Crystal record: CrTi5HfN7 (R3m)

The starting structure is that of TiN (Fm-3m), with 1/7 of the Ti replaced by Hf and 1/7 of the Ti replaced by Cr in one ordered arrangement.

How was it computed?
Structure relaxed by PBEsol in a DFT program. Relaxed separately: the machine-learned potential PET-OMat-S and r2SCAN.

Computing times, on virtual CPUs of a shared AMD EPYC server
Method | k-points | One run
PBEsol | 12×12×12 | 1.9 min on 4 CPUs
r2SCAN | 12×12×12 | 1.8 min on 4 CPUs
HSE06 | 7×7×7 | 92 s on 16 CPUs
PET-OMat-S | n/a | under 1 s on 1 CPU
PBEsol+DMFT (w2dynamics) | 12×12×12 | not given
One run is the wall time to compute the 14-atom cell from scratch, at fixed geometry with those k-points, plus any analysis of its bands, orbitals and charges, which differs between methods. DMFT's k-points and times are for primitive cells, which can have fewer atoms, and one run covers its bands and all the iterations of its loop.

Bulk CrTi5HfN7 was computed with parallel spins. At its relaxed geometry under PBEsol, the lower of two antiparallel starts ends within 15 meV per magnetic atom, so the true order is left open.

Where are the atoms?
data_CrTi5HfN7
_symmetry_space_group_name_H-M 'R3m'
_symmetry_Int_Tables_number 160
_cell_length_a 3.012
_cell_length_b 3.012
_cell_length_c 50.655
_cell_angle_alpha 90
_cell_angle_beta 90
_cell_angle_gamma 120
loop_
_atom_site_label
_atom_site_fract_x
_atom_site_fract_y
_atom_site_fract_z
N1 0 0 0.6435
N2 0 0 0.9294
N3 0 0 0.2153
N4 0 0 0.5009
N5 0 0 0.7817
N6 0 0 0.0716
N7 0 0 0.3578
Ti1 0 0 0.0004
Ti2 0 0 0.2865
Ti3 0 0 0.5722
Ti4 0 0 0.8584
Ti5 0 0 0.7149
Cr1 0 0 0.426
Hf1 0 0 0.1412

What does the calculation predict?
Formation energy (eV/atom): PBEsol gives −1.703, PET-OMat-S gives −1.587, r2SCAN gives −1.758
Spin moment per atom (μB): PBEsol gives 0.15, r2SCAN gives 0.17
Volume per atom (Å³): PBEsol gives 9.48, PET-OMat-S gives 9.79, r2SCAN gives 9.72
Bulk modulus (GPa): PET-OMat-S gives 259

It has no band gap in PBEsol, and the states at the Fermi level are mainly Ti d. Dynamical mean-field theory (PBEsol+DMFT in w2dynamics; U = 5.7 eV and J = 0.7 eV on Cr d; U = 4.6 eV and J = 0.57 eV on Ti d; a static U of 6 eV on N p) describes the paramagnet at 600 K. Such results depend on U and J, and some true Mott insulators stay metals. The paramagnet is a bad metal, in which d electrons of Cr scatter too strongly to form quasiparticles, so it has no mass enhancement. It has unscreened d moments of up to 1.8 μB.

What is known of its stability?
At 0 K, PET-OMat-S finds no imaginary vibration in a supercell of 56 atoms.